Relaxed structures: In2Al5Sb7

One point defect at a time was put into In2Al5Sb7: Al vacancy (site 2 of 3); Al-on-In antisite; Sb vacancy (site 1 of 4). The perfect cell has 28 atoms. Its lattice was held, and the atoms relaxed.

In2Al5Sb7 (Imm2), relaxed in PBEsol:
{"group": "Imm2", "cell": {"a": 4.435, "b": 30.968, "c": 6.237}, "sites": [["Al", "2a", 0, 0, 0.9969], ["Al", "4d", 0, 0.1451, 0], ["Al", "4d", 0, 0.2835, 0.0014], ["In", "4d", 0, 0.4262, 0.9994], ["Sb", "2b", 0, 0.5, 0.2603], ["Sb", "4d", 0, 0.0724, 0.228], ["Sb", "4d", 0, 0.2142, 0.2579], ["Sb", "4d", 0, 0.3521, 0.2597]]}

A neutral Al vacancy (site 2 of 3) in In2Al5Sb7 (Imm2), 28-atom cell, relaxed in PBEsol:
27
Lattice="4.435 0 -6.2375 4.435 0 6.2375 2.2175 -15.4839 3.1187" pbc="T T T"
In 6.492 -2.401 -3.042
Sb 4.435 -10.817 -1.614
Sb 4.444 -6.273 -1.558
Sb 4.432 -2.872 -1.018
Al 4.443 -8.58 -0.07
In 4.449 -13.17 -0.013
In 8.85 -13.22 -0.007
Al 8.871 -4.455 0.007
Al 4.431 -0.27 0.041
Al 8.864 -0.019 0.014
Sb 2.362 -4.493 1.313
Sb 6.511 -4.511 1.315
Sb 2.22 -8.76 1.488
Sb 6.656 -8.81 1.5
Sb 2.186 -0.081 1.55
Sb 6.673 -0.059 1.558
Sb 6.648 -13.381 1.758
Al 6.653 -11.015 3.088
Al 2.217 -10.928 3.087
Al 2.207 -6.558 3.056
Al 6.679 -6.586 3.061
In 6.808 -2.399 3.195
Sb 4.433 -10.9 4.616
Sb 4.44 -6.575 4.571
Sb 4.431 -2.236 4.754
Al 4.436 -8.722 6.19
Sb 6.649 -13.223 7.942

A neutral Al-on-In antisite in In2Al5Sb7 (Imm2), 28-atom cell, relaxed in PBEsol:
28
Lattice="4.435 0 -6.2375 4.435 0 6.2375 2.2175 -15.4839 3.1187" pbc="T T T"
Al 6.65 -15.445 -3.104
In 6.652 -2.282 -3.115
Sb 4.435 -11.028 -1.578
Sb 4.437 -6.668 -1.592
Sb 4.44 -2.234 -1.41
Al 4.436 -13.205 0.003
In 8.87 -13.2 0.006
Al 4.436 -8.844 -0.008
Al 4.437 -4.505 0.005
Al 8.868 -4.481 0.003
Sb 2.212 -8.872 1.521
Sb 6.657 -8.857 1.525
Sb 2.216 -4.585 1.505
Sb 6.654 -4.542 1.518
Sb 6.569 -13.244 1.616
Al 6.655 -15.453 3.133
Al 2.215 -11.029 3.116
Al 6.654 -11.023 3.116
Al 2.216 -6.715 3.113
Al 6.654 -6.691 3.114
In 6.653 -2.214 3.122
Sb 4.435 -15.482 4.608
Sb 8.87 -15.362 4.648
Sb 4.434 -10.907 4.613
Sb 4.433 -6.628 4.636
Sb 4.43 -2.218 4.824
Al 4.434 -8.784 6.23
Sb 6.736 -13.244 7.851

A neutral Sb vacancy (site 1 of 4) in In2Al5Sb7 (Imm2), 28-atom cell, spin-polarized, relaxed in PBEsol:
27
Lattice="4.435 0 -6.2375 4.435 0 6.2375 2.2175 -15.4839 3.1187" pbc="T T T"
Al 4.406 -0.23 -5.737
Sb 4.518 -11.066 -1.748
Sb 4.451 -6.664 -1.685
Sb 4.435 -2.206 -1.409
Al 4.5 -8.877 -0.171
Al 4.445 -4.51 -0.057
In 3.977 -12.889 0.47
Sb 2.229 -8.983 1.342
Sb 6.657 -8.889 1.448
Sb 2.226 -4.585 1.464
Sb 6.639 -4.526 1.496
Sb 6.65 -13.236 1.565
Al 2.251 -11.314 2.744
Al 2.223 -6.797 3
Al 6.654 -6.718 3.037
Al 6.65 -15.405 3.127
Al 6.669 -11.047 3.085
In 2.201 -2.236 3.094
In 6.652 -2.186 3.119
Sb 4.39 -11.054 4.5
Sb 4.426 -6.652 4.563
Sb 4.536 -15.256 4.789
Sb 8.736 -15.209 4.822
Sb 4.418 -2.162 4.865
Al 4.388 -8.868 6.082
Al 4.42 -4.5 6.208
In 4.865 -12.948 6.664
